Crystal record: Sn2BiSbTe5 (Cmc21)

Sn2BiSbTe5 was built from Sn2BiSbSe5 (Cmc21) by replacing Se by Te.

VASP relaxed the cell in r2SCAN, with PBE PAW potentials (Sn_d, Sb, Te, Bi_d), a 450 eV cutoff, Gaussian smearing of 0.02 eV. That geometry also served for the hybrid HSE06 (VASP). A copy was also relaxed with PBEsol (VASP).

Computing times, on virtual CPUs of a shared Intel Xeon server
Method | k-points | One run
r2SCAN (VASP) | 5×5×1 | not given
r2SCAN (GPAW) | 5×5×1 | 82 min on 8 CPUs
PBEsol (VASP) | 5×5×1 | not given
SCAN (VASP) | 5×5×1 | not given
MGGAC (VASP) | 5×5×1 | not given
r2SCAN0 (VASP) | 3×3×1 | not given
HSE06 (VASP) | 3×3×1 | not given
One run is the wall time to compute the 18-atom cell from scratch, at fixed geometry with those k-points, plus any analysis of its bands, orbitals and charges, which differs between methods.

A machine-learned potential finds that this structure, once disturbed, distorts and gains at least 32 meV per atom. Spin-orbit coupling is left out of the properties listed below, though the crystal holds Bi, Sb and Te.

The crystal is orthorhombic (Cmc21). Its primitive cell in POSCAR format:
Sn2BiSbTe5
1.0
-4.365 0 0
-2.1825 9.5234 0
0 0 -16.1906
Te Sn Sb Bi
10 4 2 2
Direct
0.9952 0.0096 0.3169
0.0048 0.9904 0.8169
0.8789 0.2422 0.5634
0.1211 0.7578 0.0634
0.7964 0.4071 0.958
0.2036 0.5929 0.458
0.7658 0.4683 0.223
0.2342 0.5317 0.723
0.565 0.87 0.6329
0.435 0.13 0.1329
0.612 0.776 0.8195
0.388 0.224 0.3195
0.6051 0.7899 0.1897
0.3949 0.2101 0.6897
0.7254 0.5492 0.5922
0.2746 0.4508 0.0922
0.9434 0.1132 0.0026
0.0566 0.8868 0.5026

At 0 K, the machine-learned potential PET-OMat-S finds a vibration that is very soft or unstable.

Property | Method and value
Band gap (eV) | r2SCAN gives 0.03, HSE06 gives 0.23, PBEsol gives 0.00
Formation energy (eV/atom) | r2SCAN gives −0.121, PBEsol gives −0.102
Volume per atom (Å³) | r2SCAN gives 37.39, PBEsol gives 33.95

r2SCAN0 typically makes a semiconductor's gap 0.7 eV too wide. The hybrid r2SCAN0 in the program VASP disagrees on the band gap, giving 0.84 eV.